Relaxed structures: Si2N2O

In Si2N2O, one Si atom in 16 was replaced by Mn, Cd or Au. All runs used one cell of 40 atoms, in which the atoms and the lattice relaxed.

Mn substituting for Si in Si2N2O (Cmc21), 1 in 16, spin-polarized, relaxed in HSE06:
40
Lattice="-0.0431 5.5109 4.8736 -0.0364 -5.4992 4.8603 8.9478 -0.0052 -0.0733" pbc="T T T"
N 1.936 -0.754 0.703
N 6.92 -0.657 0.74
Si 1.545 -0.858 2.39
Si 7.34 -0.805 2.4
Si 2.887 1.884 2.403
Si 6.018 1.946 2.418
O 8.919 -1.147 2.579
O 4.456 1.611 2.713
N 2.47 -2.117 3.127
N 1.947 0.644 3.143
N 2.47 3.388 3.136
N 6.438 -2.051 3.175
N 6.954 0.699 3.161
N 6.425 3.454 3.17
Mn 1.454 -4.672 4.794
Si 2.866 -1.937 4.794
Si 5.995 -1.881 4.832
Si 1.546 0.798 4.815
Si 7.339 0.845 4.832
Si 2.862 3.547 4.797
Si 6.015 3.593 4.837
Si 7.257 -4.634 4.882
O 4.42 -1.521 5.009
O 4.428 3.877 5.044
O -0.02 1.137 5.088
O 8.776 -4.261 5.311
N 1.881 -0.736 5.544
N 2.564 -3.448 5.579
N 6.28 -3.403 5.593
N 6.928 -0.649 5.606
N 2.491 2.04 5.557
N 6.442 2.101 5.604
Si 1.538 -0.864 7.227
Si 2.883 1.907 7.23
Si 7.317 -0.798 7.279
Si 6.042 1.956 7.275
O -0.044 -1.098 7.543
O 4.463 1.656 7.477
N 2.013 0.622 7.939
N 6.947 0.711 8.055

Mn substituting for Si in Si2N2O (Cmc21), 1 in 16, spin-polarized, relaxed in PBEsol:
40
Lattice="-0.0403 5.5249 4.8819 -0.0373 -5.5141 4.8696 8.97 -0.0022 -0.0716" pbc="T T T"
N 1.929 -0.758 0.698
N 6.95 -0.659 0.735
Si 1.548 -0.859 2.391
Si 7.362 -0.805 2.403
Si 2.893 1.889 2.4
Si 6.034 1.952 2.419
O 8.942 -1.168 2.602
O 4.468 1.596 2.719
N 2.492 -2.114 3.124
N 1.943 0.651 3.144
N 2.49 3.404 3.135
N 6.441 -2.049 3.175
N 6.982 0.707 3.163
N 6.428 3.47 3.169
Mn 1.454 -4.688 4.806
Si 2.873 -1.942 4.801
Si 6.009 -1.881 4.84
Si 1.548 0.802 4.823
Si 7.361 0.854 4.84
Si 2.873 3.559 4.804
Si 6.027 3.607 4.844
Si 7.288 -4.645 4.889
O 4.43 -1.511 5.042
O -0.018 1.165 5.115
O 4.439 3.913 5.072
O 8.811 -4.276 5.356
N 1.871 -0.743 5.546
N 2.569 -3.461 5.579
N 6.302 -3.411 5.597
N 6.956 -0.65 5.612
N 2.512 2.043 5.561
N 6.445 2.107 5.61
Si 1.538 -0.865 7.239
Si 2.893 1.91 7.244
Si 7.339 -0.8 7.292
Si 6.055 1.961 7.288
O 4.475 1.635 7.514
O -0.044 -1.125 7.574
N 2.002 0.631 7.949
N 6.984 0.72 8.064

Mn substituting for Si in Si2N2O (Cmc21), 1 in 16, spin-polarized, relaxed in r2SCAN:
40
Lattice="-0.0426 5.5068 4.873 -0.0373 -5.4956 4.8603 8.9427 -0.004 -0.0738" pbc="T T T"
N 1.922 -0.765 0.701
N 6.928 -0.656 0.736
Si 1.542 -0.861 2.388
Si 7.337 -0.803 2.399
Si 2.887 1.879 2.4
Si 6.013 1.945 2.417
O 8.913 -1.16 2.59
O 4.455 1.593 2.723
N 2.479 -2.114 3.123
N 1.936 0.645 3.138
N 2.48 3.388 3.13
N 6.421 -2.042 3.171
N 6.961 0.705 3.158
N 6.409 3.458 3.165
Mn 1.448 -4.667 4.787
Si 2.866 -1.938 4.792
Si 5.989 -1.875 4.831
Si 1.544 0.796 4.813
Si 7.337 0.849 4.831
Si 2.862 3.545 4.795
Si 6.01 3.595 4.836
Si 7.255 -4.627 4.881
O 4.415 -1.502 5.02
O -0.018 1.153 5.099
O 4.424 3.891 5.054
O 8.77 -4.241 5.328
N 1.864 -0.744 5.537
N 2.504 2.032 5.55
N 2.579 -3.452 5.574
N 6.267 -3.401 5.589
N 6.935 -0.65 5.603
N 6.428 2.099 5.601
Si 1.532 -0.869 7.223
Si 2.885 1.903 7.226
Si 7.314 -0.797 7.279
Si 6.037 1.956 7.274
O 4.461 1.637 7.488
O -0.045 -1.112 7.557
N 1.998 0.625 7.924
N 6.956 0.717 8.051

Mn substituting for Si in Si2N2O (Cmc21), 1 in 16, spin-polarized, relaxed in r2SCAN+rVV10:
40
Lattice="-0.0448 5.4859 4.8619 -0.0383 -5.4745 4.8489 8.9228 -0.0051 -0.0767" pbc="T T T"
N 1.897 -0.767 0.689
N 6.931 -0.653 0.727
Si 1.533 -0.866 2.378
Si 7.324 -0.803 2.392
Si 2.885 1.862 2.39
Si 5.994 1.934 2.409
O 8.891 -1.188 2.596
O 4.445 1.555 2.727
N 2.49 -2.106 3.106
N 1.915 0.643 3.123
N 6.962 0.708 3.144
N 2.491 3.376 3.114
N 6.386 -2.028 3.156
N 6.373 3.452 3.151
Mn 1.433 -4.644 4.771
Si 2.86 -1.929 4.778
Si 5.967 -1.86 4.818
Si 1.535 0.796 4.798
Si 7.324 0.854 4.818
Si 2.857 3.536 4.78
Si 5.989 3.591 4.822
Si 7.249 -4.598 4.869
O 4.4 -1.47 5.024
O -0.017 1.179 5.103
O 4.41 3.909 5.058
O 8.753 -4.192 5.335
N 1.838 -0.75 5.514
N 2.516 2.018 5.528
N 2.587 -3.449 5.551
N 6.237 -3.389 5.568
N 6.931 -0.648 5.584
N 6.396 2.092 5.581
Si 1.52 -0.876 7.201
Si 2.882 1.886 7.206
Si 7.3 -0.798 7.26
Si 6.018 1.944 7.255
O 4.451 1.594 7.485
O -0.049 -1.142 7.554
N 1.972 0.623 7.896
N 6.962 0.722 8.027

Cd substituting for Si in Si2N2O (Cmc21), 1 in 16, spin-polarized, relaxed in HSE06:
40
Lattice="-0.037 5.5225 4.9238 -0.0176 -5.4949 4.8926 9.0377 -0.0158 -0.0501" pbc="T T T"
N 6.954 -0.645 0.784
Si 7.433 -0.797 2.434
Si 3.007 1.879 2.444
Si 1.601 -0.918 2.479
Si 6.054 1.95 2.496
O -0.003 -1.131 2.617
O 4.529 1.642 2.981
N 2.514 -2.199 3.189
N 6.554 -2.061 3.236
N 2.028 0.611 3.158
N 7.035 0.697 3.216
N 2.477 3.383 3.194
N 6.525 3.451 3.241
Cd 1.283 -4.502 4.783
Si 1.584 0.738 4.827
Si 2.947 3.479 4.832
Si 3.005 -1.97 4.858
Si 6.04 -1.851 4.889
O 4.499 -1.326 4.918
Si 7.443 0.834 4.889
Si 6.114 3.591 4.91
Si 7.206 -4.569 4.975
O 0.018 1.102 5.094
O 4.498 3.838 5.088
O 8.567 -3.959 5.489
N 1.886 -0.816 5.528
N 2.541 1.986 5.582
N 2.889 -3.409 5.699
N 6.11 -3.397 5.67
N 7.018 -0.652 5.689
N 6.578 2.112 5.687
N 1.965 4.601 5.71
Si 1.546 -0.959 7.205
Si 2.995 1.923 7.243
Si 7.4 -0.784 7.37
Si 6.159 1.97 7.359
O 4.557 1.668 7.506
O -0.027 -1.029 7.583
N 2.093 0.57 7.823
N 6.994 0.706 8.17

Cd substituting for Si in Si2N2O (Cmc21), 1 in 16, spin-polarized, relaxed in PBEsol:
40
Lattice="-0.0449 5.5437 4.9293 -0.0464 -5.5167 4.8987 9.0422 0.0014 -0.084" pbc="T T T"
N 6.967 -0.642 0.754
Si 1.578 -0.911 2.424
Si 7.432 -0.788 2.418
Si 2.978 1.889 2.449
Si 6.057 1.971 2.477
O -0.022 -1.133 2.691
O 4.525 1.631 2.928
N 2.493 -2.193 3.173
N 6.538 -2.053 3.208
N 2.003 0.619 3.153
N 7.028 0.715 3.194
N 2.468 3.391 3.179
N 6.511 3.482 3.211
Cd 1.279 -4.583 4.763
Si 2.972 -1.952 4.839
Si 1.569 0.757 4.832
Si 2.904 3.539 4.838
Si 7.214 -4.599 4.947
Si 6.033 -1.833 4.858
O 4.483 -1.327 4.921
Si 7.436 0.859 4.871
Si 6.089 3.618 4.886
O 0.002 1.136 5.117
O 4.484 3.879 5.07
O 8.587 -3.991 5.52
N 1.869 -0.804 5.536
N 6.139 -3.395 5.643
N 2.568 1.993 5.559
N 2.846 -3.407 5.684
N 7.006 -0.636 5.664
N 6.554 2.132 5.665
N 1.909 4.607 5.698
Si 1.528 -0.909 7.236
Si 2.94 1.896 7.257
Si 6.129 1.991 7.341
Si 7.389 -0.783 7.35
O 4.532 1.695 7.52
O -0.058 -1.096 7.596
N 2.028 0.6 7.817
N 6.995 0.725 8.149

Cd substituting for Si in Si2N2O (Cmc21), 1 in 16, spin-polarized, relaxed in r2SCAN:
40
Lattice="-0.0549 5.5145 4.9134 -0.0475 -5.4916 4.8874 9.0139 -0.0058 -0.0942" pbc="T T T"
N 6.952 -0.634 0.753
Si 1.575 -0.922 2.432
Si 7.405 -0.787 2.413
Si 2.963 1.864 2.418
Si 6.031 1.958 2.468
O -0.023 -1.146 2.663
O 4.503 1.616 2.909
N 1.987 0.609 3.131
N 2.501 -2.186 3.157
N 6.504 -2.038 3.204
N 7.007 0.711 3.185
N 2.471 3.365 3.151
N 6.481 3.467 3.202
Cd 1.212 -4.54 4.698
Si 2.949 -1.966 4.822
Si 1.555 0.743 4.807
Si 2.909 3.504 4.797
Si 7.187 -4.565 4.946
Si 6.002 -1.829 4.854
O 4.453 -1.34 4.935
Si 7.407 0.852 4.858
Si 6.072 3.603 4.873
O -0.002 1.126 5.1
O 4.466 3.864 5.056
O 8.547 -3.945 5.515
N 1.844 -0.815 5.507
N 2.536 1.992 5.542
N 2.836 -3.432 5.646
N 6.104 -3.382 5.633
N 6.979 -0.636 5.652
N 6.531 2.123 5.65
N 1.872 4.563 5.658
Si 1.522 -0.924 7.2
Si 2.937 1.888 7.232
Si 7.363 -0.782 7.333
Si 6.108 1.978 7.321
O 4.519 1.665 7.476
O -0.058 -1.083 7.584
N 2.031 0.581 7.783
N 6.982 0.726 8.132

Cd substituting for Si in Si2N2O (Cmc21), 1 in 16, spin-polarized, relaxed in r2SCAN+rVV10:
40
Lattice="-0.0594 5.4911 4.8982 -0.0521 -5.47 4.8741 8.9968 -0.0057 -0.1025" pbc="T T T"
N 6.954 -0.625 0.744
Si 1.564 -0.927 2.414
Si 7.392 -0.786 2.404
Si 2.96 1.843 2.4
Si 6.011 1.947 2.455
O -0.026 -1.173 2.672
O 4.491 1.58 2.905
N 2.513 -2.176 3.132
N 1.965 0.604 3.108
N 2.48 3.348 3.126
N 6.469 -2.023 3.188
N 7.005 0.715 3.168
N 6.445 3.461 3.184
Cd 1.186 -4.507 4.668
Si 2.944 -1.958 4.8
Si 5.979 -1.812 4.839
Si 1.545 0.741 4.786
Si 7.394 0.858 4.84
Si 2.9 3.495 4.775
Si 7.181 -4.533 4.933
O 4.435 -1.309 4.936
Si 6.049 3.6 4.855
O -0.002 1.146 5.1
O 4.448 3.877 5.055
O 8.532 -3.901 5.516
N 1.818 -0.823 5.479
N 2.545 1.976 5.513
N 2.842 -3.435 5.612
N 6.075 -3.368 5.609
N 6.971 -0.631 5.63
N 6.503 2.118 5.627
N 1.837 4.541 5.62
Si 1.504 -0.934 7.173
Si 2.934 1.868 7.202
Si 7.346 -0.782 7.309
Si 6.089 1.965 7.297
O 4.509 1.618 7.464
O -0.065 -1.115 7.577
N 1.999 0.58 7.747
N 6.99 0.732 8.104

Au substituting for Si in Si2N2O (Cmc21), 1 in 16, spin-polarized, relaxed in HSE06:
40
Lattice="-0.1173 5.5349 4.872 -0.1031 -5.5331 4.8702 8.9381 -0.0112 -0.2028" pbc="T T T"
N 6.842 -0.602 0.696
Si 1.479 -0.938 2.316
Si 7.285 -0.758 2.35
Si 2.829 1.825 2.313
Si 5.963 2.006 2.366
O 8.852 -1.161 2.493
O 4.41 1.643 2.656
N 2.409 -2.212 3.038
N 2.371 3.309 3.047
N 6.405 -2.009 3.142
N 1.924 0.563 3.057
N 6.881 0.742 3.11
N 6.381 3.523 3.118
Au 1.144 -4.699 4.549
Si 2.79 -1.999 4.706
Si 1.491 0.733 4.731
Si 2.768 3.477 4.704
Si 5.905 -1.839 4.783
Si 7.277 0.885 4.773
Si 5.928 3.643 4.78
Si 7.156 -4.603 4.904
O 4.321 -1.502 4.924
O 4.324 3.871 4.952
O -0.053 1.122 5.079
N 1.764 -0.822 5.446
O 8.609 -4.202 5.533
N 2.541 -3.505 5.49
N 2.484 1.951 5.456
N 1.659 4.541 5.492
N 6.154 -3.364 5.552
N 6.813 -0.59 5.573
N 6.425 2.17 5.562
Si 1.461 -0.939 7.133
Si 2.85 1.866 7.137
Si 7.213 -0.756 7.242
Si 6.005 2.016 7.231
O 4.434 1.694 7.403
O -0.12 -1.017 7.57
N 2.073 0.509 7.795
N 6.908 0.771 8.044

Au substituting for Si in Si2N2O (Cmc21), 1 in 16, spin-polarized, relaxed in PBEsol:
40
Lattice="-0.1072 5.5496 4.8845 -0.0994 -5.5422 4.8762 8.9661 -0.0061 -0.1899" pbc="T T T"
N 6.886 -0.602 0.695
Si 1.49 -0.937 2.321
Si 2.851 1.837 2.321
Si 7.319 -0.757 2.359
Si 5.985 2.013 2.378
O 8.888 -1.171 2.53
O 4.433 1.628 2.688
N 2.437 -2.207 3.045
N 6.416 -2.006 3.144
N 1.93 0.573 3.063
N 6.921 0.752 3.117
N 2.399 3.327 3.062
N 6.388 3.54 3.126
Au 1.144 -4.716 4.579
Si 2.812 -1.998 4.723
Si 1.5 0.742 4.743
Si 2.785 3.499 4.726
Si 5.929 -1.83 4.792
Si 7.31 0.898 4.788
Si 5.951 3.662 4.798
Si 7.197 -4.604 4.91
O 4.344 -1.469 4.95
O 4.344 3.909 4.996
O -0.044 1.153 5.103
N 2.585 -3.504 5.504
N 1.767 -0.82 5.453
N 2.51 1.958 5.47
N 1.667 4.558 5.505
O 8.639 -4.167 5.58
N 6.176 -3.367 5.559
N 6.848 -0.584 5.582
N 6.441 2.179 5.575
Si 1.461 -0.945 7.147
Si 2.868 1.871 7.163
Si 7.247 -0.757 7.258
Si 6.03 2.023 7.251
O 4.457 1.669 7.447
O -0.123 -1.083 7.569
N 2.05 0.521 7.798
N 6.959 0.782 8.058

Au substituting for Si in Si2N2O (Cmc21), 1 in 16, spin-polarized, relaxed in r2SCAN:
40
Lattice="-0.1133 5.5295 4.8761 -0.1014 -5.5238 4.8699 8.9386 -0.0094 -0.1977" pbc="T T T"
N 6.858 -0.597 0.695
Si 1.482 -0.942 2.318
Si 2.84 1.819 2.32
Si 7.29 -0.753 2.354
Si 5.964 2.007 2.374
O 8.855 -1.166 2.507
O 4.417 1.625 2.684
N 2.419 -2.212 3.041
N 6.394 -1.997 3.141
N 1.921 0.562 3.058
N 6.898 0.752 3.112
N 2.382 3.305 3.053
N 6.368 3.529 3.12
Au 1.131 -4.688 4.551
Si 2.798 -1.999 4.712
Si 1.494 0.73 4.734
Si 2.772 3.478 4.711
Si 5.904 -1.825 4.784
Si 7.284 0.893 4.778
Si 5.93 3.649 4.786
Si 7.159 -4.584 4.904
O 4.323 -1.47 4.93
O 4.326 3.885 4.97
O -0.046 1.138 5.091
N 1.754 -0.83 5.443
N 2.589 -3.506 5.497
N 2.501 1.943 5.456
N 1.66 4.531 5.5
O 8.599 -4.145 5.551
N 6.14 -3.355 5.552
N 6.822 -0.584 5.574
N 6.422 2.172 5.565
Si 1.455 -0.948 7.133
Si 2.857 1.858 7.143
Si 7.218 -0.752 7.245
Si 6.009 2.019 7.236
O 4.44 1.674 7.42
O -0.125 -1.054 7.564
N 2.054 0.508 7.776
N 6.927 0.78 8.047

Au substituting for Si in Si2N2O (Cmc21), 1 in 16, spin-polarized, relaxed in r2SCAN+rVV10:
40
Lattice="-0.1182 5.5085 4.8639 -0.1054 -5.5048 4.8599 8.9172 -0.0101 -0.2058" pbc="T T T"
N 6.854 -0.585 0.685
Si 1.47 -0.952 2.304
Si 7.273 -0.749 2.344
Si 2.834 1.798 2.307
Si 5.943 2 2.362
O 8.829 -1.191 2.506
O 4.407 1.59 2.68
N 2.425 -2.21 3.023
N 1.902 0.552 3.042
N 2.386 3.286 3.034
N 6.355 -1.979 3.125
N 6.896 0.76 3.096
N 6.33 3.528 3.104
Au 1.113 -4.662 4.531
Si 2.787 -1.998 4.696
Si 1.484 0.724 4.718
Si 2.76 3.466 4.694
Si 5.877 -1.806 4.77
Si 7.269 0.902 4.763
Si 5.903 3.649 4.771
Si 7.15 -4.553 4.892
O 4.3 -1.444 4.932
O 4.304 3.898 4.969
O -0.043 1.157 5.095
N 1.724 -0.843 5.419
N 2.511 1.924 5.432
O 8.584 -4.106 5.546
N 2.591 -3.512 5.471
N 6.112 -3.338 5.532
N 6.393 2.172 5.545
N 1.627 4.502 5.473
N 6.807 -0.575 5.554
Si 1.436 -0.961 7.109
Si 2.852 1.836 7.119
Si 7.196 -0.75 7.225
Si 5.988 2.012 7.215
O 4.43 1.631 7.413
O -0.135 -1.082 7.558
N 2.026 0.5 7.747
N 6.93 0.789 8.022
